Relaxed structures: VP

The crystal structure of VP was changed from NiAs type to WC type, I41md or wurtzite. The composition was held, and the atoms and the lattice relaxed within each structure's symmetry.

VP (P63/mmc), started as NiAs type, relaxed in r2SCAN (our DFT code):
{"group": "P6_3/mmc", "cell": {"a": 3.149, "c": 6.186}, "sites": [["P", "2c", "1/3", "2/3", 0.25], ["V", "2a", 0, 0, 0]]}

VP (P63/mmc), started as NiAs type, relaxed in MS2 (GPAW):
{"group": "P6_3/mmc", "cell": {"a": 3.129, "c": 6.287}, "sites": [["P", "2c", "1/3", "2/3", 0.25], ["V", "2a", 0, 0, 0]]}

VP (P-6m2), relaxed in MS2 (GPAW):
{"group": "P-6m2", "cell": {"a": 3.117, "c": 3.166}, "sites": [["P", "1b", 0, 0, 0.5], ["V", "1e", "2/3", "1/3", 0]]}

VP (I41md), relaxed in MS2 (GPAW):
{"group": "I4_1md", "cell": {"a": 3.17, "c": 10.566}, "sites": [["P", "4a", 0, 0, 0.5818], ["V", "4a", 0, 0, 0]]}

VP (P63/mmc), started as wurtzite, relaxed in r2SCAN (our DFT code):
{"group": "P6_3/mmc", "cell": {"a": 4.016, "c": 4.68}, "sites": [["P", "2c", "1/3", "2/3", 0.25], ["V", "2d", "1/3", "2/3", 0.75]]}

VP (P63/mmc), started as wurtzite, relaxed in PBEsol (our DFT code):
{"group": "P6_3/mmc", "cell": {"a": 3.995, "c": 4.633}, "sites": [["P", "2c", "1/3", "2/3", 0.25], ["V", "2d", "1/3", "2/3", 0.75]]}

VP (P63/mmc), started as wurtzite, relaxed in MS2 (GPAW):
{"group": "P6_3/mmc", "cell": {"a": 4.037, "c": 4.703}, "sites": [["P", "2c", "1/3", "2/3", 0.25], ["V", "2d", "1/3", "2/3", 0.75]]}
